Relaxed structures: BaCaHf2O6

In BaCaHf2O6, every Hf atom was replaced by Ti, Zr or Nb. Each began in the structure of BaCaHf2O6, and the atoms and the lattice relaxed within its symmetry.

BaCaNb2O6 (P4/mmm), unstable to distortion according to a learned potential, relaxed in PBE (VASP):
{"group": "P4/mmm", "cell": {"a": 4.07, "c": 8.134}, "sites": [["Ba", "1c", 0.5, 0.5, 0], ["Ca", "1d", 0.5, 0.5, 0.5], ["Nb", "2g", 0, 0, 0.2561], ["O", "1a", 0, 0, 0], ["O", "1b", 0, 0, 0.5], ["O", "4i", 0, 0.5, 0.2607]]}

BaCaTi2O6 (P4/mmm), held on the lattice of BaCaHf2O6, relaxed in r2SCAN (VASP):
{"group": "P4/mmm", "cell": {"a": 4.116, "c": 8.229}, "sites": [["Ba", "1c", 0.5, 0.5, 0], ["Ca", "1d", 0.5, 0.5, 0.5], ["O", "1a", 0, 0, 0], ["O", "1b", 0, 0, 0.5], ["O", "4i", 0, 0.5, 0.2647], ["Ti", "2g", 0, 0, 0.2611]]}

BaCaTi2O6 (P4/mmm), held on the lattice of BaCaHf2O6, relaxed in PBE (VASP):
{"group": "P4/mmm", "cell": {"a": 4.147, "c": 8.291}, "sites": [["Ba", "1c", 0.5, 0.5, 0], ["Ca", "1d", 0.5, 0.5, 0.5], ["O", "1a", 0, 0, 0], ["O", "1b", 0, 0, 0.5], ["O", "4i", 0, 0.5, 0.2648], ["Ti", "2g", 0, 0, 0.2615]]}
